Crystal record: Pd3Zn8 (C2/m)

This crystal was derived from Au3Cu8 (C2/m) by replacing Cu by Zn, then replacing Au by Pd.

How was it computed?
Structure relaxed by PBEsol in a DFT program. Relaxed separately: the hybrid HSE06, the machine-learned potential PET-OMat-S and the hybrid HISS.

Computing times, on virtual CPUs of a shared AMD EPYC server
Method | k-points | One run
PBEsol | 10×10×4 | 88 s on 1 CPU
r2SCAN | 10×10×4 | 91 s on 1 CPU
HSE06 | 10×10×4 | 62 s on 12 CPUs
HISS | 10×10×4 | 66 s on 12 CPUs
PET-OMat-S | n/a | under 1 s on 1 CPU
One run is the wall time to compute the 11-atom cell from scratch, at fixed geometry with those k-points, plus any analysis of its bands, orbitals and charges, which differs between methods.

PBEsol: This metal's shear constants change too much with the k-mesh or smearing to give. HSE06 tends to make a metal's bands too wide and its moments too large, so a GGA is often nearer to measurement. HISS tends to make a metal's bands too wide and its moments too large, so a GGA is often nearer to measurement. HISS is a doubly range-separated hybrid on PBE, with exact exchange only at middle range. The density of states is a broadened average over interpolated bands, and can be 20% or more from the value at the Fermi level itself.

Where are the atoms?
{"space_group": "C2/m (No. 12)", "abc_angstrom": [8.799, 3.644, 9.659], "angles": [90, 103.39, 90], "sites": [["Zn", "4i", 0.1799, 0, 0.2743], ["Zn", "4i", 0.7276, 0, 0.0909], ["Zn", "4i", 0.3672, 0, 0.5435], ["Zn", "4i", 0.4549, 0, 0.1796], ["Pd", "2a", 0, 0, 0], ["Pd", "4i", 0.0958, 0, 0.644]]}

What is known of its stability?
At 0 K, PBEsol finds no imaginary vibration at the zone centre.

What does the calculation predict?
Property | Method and value
Formation energy (eV/atom) | PBEsol gives −0.380, HSE06 gives −0.467, PET-OMat-S gives −0.372
Volume per atom (Å³) | PBEsol gives 13.69, HSE06 gives 14.32, PET-OMat-S gives 14.51, HISS gives 14.16
Bulk modulus (GPa) | PBEsol gives 136, PET-OMat-S gives 111
Density of states within 0.4 eV of E_F (states/eV per atom) | PBEsol gives 0.26, HSE06 gives 0.22, HISS gives 0.21
Highest phonon at Γ (cm⁻¹) | PBEsol gives 207, PET-OMat-S gives 192

It has no band gap in PBEsol, and the states at the Fermi level are mainly Zn p and Zn s. It has none in HSE06 or HISS either.